Relaxed structures: GeSi2N4

In GeSi2N4, every Ge atom was replaced by Ti, Zr or Pb. Each began in the structure of GeSi2N4, and the atoms and the lattice relaxed within its symmetry.

TiSi2N4 (I-42d), relaxed in PBE (VASP):
{"group": "I-42d", "cell": {"a": 6.763, "c": 6.554}, "sites": [["N", "16e", 0.0401, 0.7396, 0.4045], ["Si", "8d", 0.1087, 0.25, 0.625], ["Ti", "4a", 0, 0, 0]]}

ZrSi2N4 (I-42d), held on the lattice of GeSi2N4, relaxed in PBE (VASP):
{"group": "I-42d", "cell": {"a": 6.582, "c": 6.68}, "sites": [["N", "16e", 0.0365, 0.7304, 0.8591], ["Si", "8d", 0.0804, 0.25, 0.625], ["Zr", "4a", 0, 0, 0]]}
